Relaxed structures: SrAl2PbO6

Hydrostatic pressure was applied to SrAl2PbO6. The atoms and the lattice relaxed at each pressure.

SrAl2PbO6 (P4/mmm), at 1.5 GPa, relaxed in r2SCAN (VASP):
{"group": "P4/mmm", "cell": {"a": 3.777, "c": 7.456}, "sites": [["Al", "2g", 0, 0, 0.2506], ["O", "1a", 0, 0, 0], ["O", "1b", 0, 0, 0.5], ["O", "4i", 0, 0.5, 0.2604], ["Pb", "1d", 0.5, 0.5, 0.5], ["Sr", "1c", 0.5, 0.5, 0]]}

SrAl2PbO6 (P4/mmm), at 1.5 GPa, relaxed in PBEsol (VASP):
{"group": "P4/mmm", "cell": {"a": 3.77, "c": 7.48}, "sites": [["Al", "2g", 0, 0, 0.2501], ["O", "1a", 0, 0, 0], ["O", "1b", 0, 0, 0.5], ["O", "4i", 0, 0.5, 0.2584], ["Pb", "1d", 0.5, 0.5, 0.5], ["Sr", "1c", 0.5, 0.5, 0]]}

SrAl2PbO6 (P4/mmm), at 3 GPa, relaxed in r2SCAN (VASP):
{"group": "P4/mmm", "cell": {"a": 3.766, "c": 7.432}, "sites": [["Al", "2g", 0, 0, 0.2506], ["O", "1a", 0, 0, 0], ["O", "1b", 0, 0, 0.5], ["O", "4i", 0, 0.5, 0.2609], ["Pb", "1d", 0.5, 0.5, 0.5], ["Sr", "1c", 0.5, 0.5, 0]]}

SrAl2PbO6 (P4/mmm), at 3 GPa, relaxed in PBEsol (VASP):
{"group": "P4/mmm", "cell": {"a": 3.759, "c": 7.457}, "sites": [["Al", "2g", 0, 0, 0.2501], ["O", "1a", 0, 0, 0], ["O", "1b", 0, 0, 0.5], ["O", "4i", 0, 0.5, 0.2587], ["Pb", "1d", 0.5, 0.5, 0.5], ["Sr", "1c", 0.5, 0.5, 0]]}

SrAl2PbO6 (P4/mmm), at 6 GPa, relaxed in r2SCAN (VASP):
{"group": "P4/mmm", "cell": {"a": 3.746, "c": 7.384}, "sites": [["Al", "2g", 0, 0, 0.2505], ["O", "1a", 0, 0, 0], ["O", "1b", 0, 0, 0.5], ["O", "4i", 0, 0.5, 0.2619], ["Pb", "1d", 0.5, 0.5, 0.5], ["Sr", "1c", 0.5, 0.5, 0]]}

SrAl2PbO6 (P4/mmm), at 6 GPa, relaxed in PBEsol (VASP):
{"group": "P4/mmm", "cell": {"a": 3.739, "c": 7.415}, "sites": [["Al", "2g", 0, 0, 0.2499], ["O", "1a", 0, 0, 0], ["O", "1b", 0, 0, 0.5], ["O", "4i", 0, 0.5, 0.2591], ["Pb", "1d", 0.5, 0.5, 0.5], ["Sr", "1c", 0.5, 0.5, 0]]}
